Crystal record: NbRuAl (Cmcm)

NbRuAl was modelled from ZrRuAl (Cmcm) by replacing Zr by Nb.

Method
The geometry is from r2SCAN (our DFT code, 500 eV cutoff) under symmetry constraints. Values from the hybrid HSE06 (our DFT code) follow a separate relaxation.

Computing times, on virtual CPUs of a shared AMD EPYC server
Method | k-points | One run
r2SCAN (our DFT code) | 11×11×7 | 67 s on 1 CPU
TM (VASP) | 11×11×7 | not given
r2SCAN+SOC (our DFT code) | 11×11×7 | 81 s on 2 CPUs
HSE06 (our DFT code) | 9×9×6 | 73 s on 6 CPUs
PBEsol+DMFT (w2dynamics) | 10×10×6 | not given
One run is the wall time to compute the 6-atom cell from scratch, at fixed geometry with those k-points, plus any analysis of its bands, orbitals and charges, which differs between methods. DMFT's k-points and times are for primitive cells, which can have fewer atoms, and one run covers its bands and all the iterations of its loop.

The plasma energy is the unscreened one, from the bands' slopes on the Fermi surface, which was sampled on a fine grid of its own, and not on the k-mesh. It is not the plasmon's energy, which is shifted by transitions between bands. Among metals that have been measured, Drude fits to optical data mostly come within 10% of such values for simple and noble metals. They are up to about 40% lower for transition metals and their compounds, and lower still for strongly correlated ones. The mean over directions is a root mean square. The resistivity is only the part that phonons cause in a perfect, ordered crystal, by the Boltzmann equation with harmonic phonons and no thermal expansion. In tests, half of 74 compounds measured 1.1 to 2 times r2SCAN's value, or 1.2 to 2.1 times PBEsol's, in part from their defects. A quarter measured more, carbides often several times as much, and a few about a third less than was computed. The mean over directions is the inverse of the mean conductivity, and is near a polycrystal's value. HSE06 tends to make a metal's bands too wide and its moments too large, so a GGA is often nearer to measurement.

Structure
data_NbRuAl
_symmetry_space_group_name_H-M 'Cmcm'
_symmetry_Int_Tables_number 63
_cell_length_a 4.194
_cell_length_b 8.668
_cell_length_c 5.208
_cell_angle_alpha 90
_cell_angle_beta 90
_cell_angle_gamma 90
loop_
_atom_site_label
_atom_site_fract_x
_atom_site_fract_y
_atom_site_fract_z
Al1 0 0 0
Nb1 0 0.7095 0.25
Ru1 0 0.3946 0.25

Properties
Formation energy (eV/atom): r2SCAN gives −0.464, HSE06 gives −0.554
Volume per atom (Å³): r2SCAN gives 15.78, HSE06 gives 15.58
Resistivity from phonons at 300 K (mean over directions), in μΩ cm: r2SCAN gives 45.0
Drude plasma energy (mean over directions), in eV: r2SCAN gives 3.83

It has no band gap in r2SCAN, and the states at the Fermi level are mainly Nb d and Ru d. It has none in HSE06 either. Dynamical mean-field theory (PBEsol+DMFT in w2dynamics; U = 3 eV and J = 0.48 eV on Nb d; U = 4.7 eV and J = 0.62 eV on Ru d) describes the paramagnet at 600 K. Such results depend on U and J. The paramagnet is a Fermi liquid. It has a mass enhancement of 1.1 and no large unscreened d moment.

Stability
At 0 K, r2SCAN finds no imaginary vibration in a supercell of 192 atoms.